Computed properties of Hf5In3 (P4/mmm)

The starting structure is a calculated one from the Alexandria database (agm005534786).

The geometry is from r2SCAN (our DFT code, 500 eV cutoff) under symmetry constraints. Single-point runs followed with the hybrid HSE06 (our DFT code). Values from PBEsol (our DFT code) and the machine-learned potential MACE-MPA-0 follow a separate relaxation.

Computing times, on virtual CPUs of a shared AMD EPYC server
Method | k-points | One run
r2SCAN (our DFT code) | 11×11×2 | 76 s on 1 CPU
r2SCAN (VASP) | 11×11×2 | not given
PBEsol (our DFT code) | 11×11×2 | 43 s on 1 CPU
r2SCAN+D3(BJ) (our DFT code) | 11×11×2 | 44 s on 1 CPU
HSE06 (our DFT code) | 10×10×2 | 36 s on 8 CPUs
MACE-MPA-0 | n/a | under 1 s on 1 CPU
One run is the wall time to compute the 8-atom cell from scratch, at fixed geometry with those k-points, plus any analysis of its bands, orbitals and charges, which differs between methods.

HSE06 tends to make a metal's bands too wide and its moments too large, so a GGA is often nearer to measurement. The density of states is a broadened average over interpolated bands, and can be 20% or more from the value at the Fermi level itself.

The crystal is tetragonal (P4/mmm). Its primitive cell in POSCAR format:
Hf5In3
1.0
3.1145 0 0
0 3.1145 0
0 0 18.012
In Hf
3 5
Direct
0 0 0.5
0.5 0.5 0.122
0.5 0.5 0.878
0 0 0
0 0 0.2508
0 0 0.7492
0.5 0.5 0.3705
0.5 0.5 0.6295

Property | Method and value
Formation energy (eV/atom) | r2SCAN gives −0.230, PBEsol gives −0.207, MACE-MPA-0 gives −0.176
Volume per atom (Å³) | r2SCAN gives 21.84, PBEsol gives 21.21, MACE-MPA-0 gives 22.18
Bulk modulus (GPa) | PBEsol gives 102, MACE-MPA-0 gives 95
Density of states at E_F (states/eV per atom) | r2SCAN gives 0.78, HSE06 gives 0.51, PBEsol gives 0.91
Shear modulus (GPa) | PBEsol gives 43, MACE-MPA-0 gives 47
Debye temperature from elasticity (K) | PBEsol gives 228, MACE-MPA-0 gives 237
Highest phonon at Γ (cm⁻¹) | PBEsol gives 159, MACE-MPA-0 gives 139

It has no band gap in r2SCAN, and the states at the Fermi level are mainly Hf d. It has none in HSE06 either.

At 0 K, PBEsol finds no imaginary vibration at the zone centre.